Relaxed structures: CsRb2InBr4

A uniaxial stress strained CsRb2InBr4 along [010]. Positive strain is tensile. Indices refer to the conventional cell of the ordered crystal (P2/m). On the hexagonal axes of the simpler crystal in which In and Cs aren't told apart, [010] is of the type <11-20>. The atoms and the rest of the lattice relaxed, so that the only stress is the imposed one.

CsRb2InBr4 (P2/m), relaxed in PBEsol:
{"group": "P2/m", "cell": {"a": 8.381, "b": 4.85, "c": 8.389, "beta": 109.42}, "sites": [["Br", "2m", 0.2633, 0, 0.7538], ["Br", "2n", 0.2657, 0.5, 0.2541], ["Cs", "1a", 0, 0, 0], ["In", "1e", 0.5, 0.5, 0], ["Rb", "1f", 0, 0.5, 0.5], ["Rb", "1g", 0.5, 0, 0.5]]}

CsRb2InBr4 (P2/m), +1.2% uniaxial strain along [010], relaxed in r2SCAN:
{"group": "P2/m", "cell": {"a": 8.472, "b": 4.98, "c": 8.509, "beta": 109.81}, "sites": [["Br", "2m", 0.2617, 0, 0.751], ["Br", "2n", 0.2655, 0.5, 0.2565], ["Cs", "1a", 0, 0, 0], ["In", "1e", 0.5, 0.5, 0], ["Rb", "1f", 0, 0.5, 0.5], ["Rb", "1g", 0.5, 0, 0.5]]}

CsRb2InBr4 (P2/m), +1.2% uniaxial strain along [010], relaxed in PBEsol:
{"group": "P2/m", "cell": {"a": 8.355, "b": 4.908, "c": 8.362, "beta": 109.84}, "sites": [["Br", "2m", 0.2634, 0, 0.7538], ["Br", "2n", 0.266, 0.5, 0.2539], ["Cs", "1a", 0, 0, 0], ["In", "1e", 0.5, 0.5, 0], ["Rb", "1f", 0, 0.5, 0.5], ["Rb", "1g", 0.5, 0, 0.5]]}

CsRb2InBr4 (P2/m), +2.4% uniaxial strain along [010], relaxed in r2SCAN:
{"group": "P2/m", "cell": {"a": 8.444, "b": 5.039, "c": 8.482, "beta": 110.23}, "sites": [["Br", "2m", 0.2618, 0, 0.7509], ["Br", "2n", 0.2658, 0.5, 0.2562], ["Cs", "1a", 0, 0, 0], ["In", "1e", 0.5, 0.5, 0], ["Rb", "1f", 0, 0.5, 0.5], ["Rb", "1g", 0.5, 0, 0.5]]}

CsRb2InBr4 (P2/m), +2.4% uniaxial strain along [010], relaxed in PBEsol:
{"group": "P2/m", "cell": {"a": 8.328, "b": 4.966, "c": 8.335, "beta": 110.26}, "sites": [["Br", "2m", 0.2635, 0, 0.7538], ["Br", "2n", 0.2662, 0.5, 0.2537], ["Cs", "1a", 0, 0, 0], ["In", "1e", 0.5, 0.5, 0], ["Rb", "1f", 0, 0.5, 0.5], ["Rb", "1g", 0.5, 0, 0.5]]}

CsRb2InBr4 (P2/m), +3.6% uniaxial strain along [010], relaxed in r2SCAN:
{"group": "P2/m", "cell": {"a": 8.416, "b": 5.098, "c": 8.453, "beta": 110.64}, "sites": [["Br", "2m", 0.2618, 0, 0.7508], ["Br", "2n", 0.266, 0.5, 0.2559], ["Cs", "1a", 0, 0, 0], ["In", "1e", 0.5, 0.5, 0], ["Rb", "1f", 0, 0.5, 0.5], ["Rb", "1g", 0.5, 0, 0.5]]}

CsRb2InBr4 (P2/m), +3.6% uniaxial strain along [010], relaxed in PBEsol:
{"group": "P2/m", "cell": {"a": 8.302, "b": 5.024, "c": 8.307, "beta": 110.66}, "sites": [["Br", "2m", 0.2636, 0, 0.7538], ["Br", "2n", 0.2664, 0.5, 0.2534], ["Cs", "1a", 0, 0, 0], ["In", "1e", 0.5, 0.5, 0], ["Rb", "1f", 0, 0.5, 0.5], ["Rb", "1g", 0.5, 0, 0.5]]}

CsRb2InBr4 (P2/m), +3.6% uniaxial strain along [010], other dimensions held, relaxed in r2SCAN:
{"group": "P2/m", "cell": {"a": 8.499, "b": 5.098, "c": 8.537, "beta": 109.38}, "sites": [["Br", "2m", 0.2614, 0, 0.7506], ["Br", "2n", 0.2657, 0.5, 0.2554], ["Cs", "1a", 0, 0, 0], ["In", "1e", 0.5, 0.5, 0], ["Rb", "1f", 0, 0.5, 0.5], ["Rb", "1g", 0.5, 0, 0.5]]}

CsRb2InBr4 (P2/m), +3.6% uniaxial strain along [010], other dimensions held, relaxed in PBEsol:
{"group": "P2/m", "cell": {"a": 8.381, "b": 5.024, "c": 8.39, "beta": 109.42}, "sites": [["Br", "2m", 0.2637, 0, 0.754], ["Br", "2n", 0.2658, 0.5, 0.253], ["Cs", "1a", 0, 0, 0], ["In", "1e", 0.5, 0.5, 0], ["Rb", "1f", 0, 0.5, 0.5], ["Rb", "1g", 0.5, 0, 0.5]]}
